Relaxed structures: PdV2Te6

In PdV2Te6, every Te atom was replaced by S or Se. Each began in the structure of PdV2Te6, and the atoms and the lattice relaxed within its symmetry.

PdV2Te6 (C2/m), relaxed in r2SCAN+D3(BJ) (VASP):
{"group": "C2/m", "cell": {"a": 13.916, "b": 3.662, "c": 8.887, "beta": 102.83}, "sites": [["Pd", "2a", 0, 0, 0], ["Te", "4i", 0.0454, 0, 0.3112], ["Te", "4i", 0.146, 0.5, 0.0582], ["Te", "4i", 0.1742, 0.5, 0.6575], ["V", "4i", 0.1931, 0.5, 0.3714]]}

PdV2Te6 (C2/m), relaxed in rev-vdW-DF2 (VASP):
{"group": "C2/m", "cell": {"a": 13.93, "b": 3.642, "c": 8.878, "beta": 102.2}, "sites": [["Pd", "2a", 0, 0, 0], ["Te", "4i", 0.0453, 0, 0.3135], ["Te", "4i", 0.1482, 0.5, 0.0593], ["Te", "4i", 0.1723, 0.5, 0.6605], ["V", "4i", 0.1943, 0.5, 0.3734]]}

PdV2S6 (C2/m), relaxed in rev-vdW-DF2 (VASP):
{"group": "C2/m", "cell": {"a": 12.207, "b": 3.261, "c": 7.882, "beta": 102.61}, "sites": [["Pd", "2a", 0, 0, 0], ["S", "4i", 0.0394, 0, 0.3119], ["S", "4i", 0.1472, 0.5, 0.0467], ["S", "4i", 0.1798, 0.5, 0.6492], ["V", "4i", 0.1853, 0.5, 0.3584]]}

PdV2Se6 (C2/m), relaxed in rev-vdW-DF2 (VASP):
{"group": "C2/m", "cell": {"a": 12.904, "b": 3.4, "c": 8.273, "beta": 102.39}, "sites": [["Pd", "2a", 0, 0, 0], ["Se", "4i", 0.0411, 0, 0.3135], ["Se", "4i", 0.1491, 0.5, 0.0509], ["Se", "4i", 0.1764, 0.5, 0.6538], ["V", "4i", 0.1886, 0.5, 0.364]]}
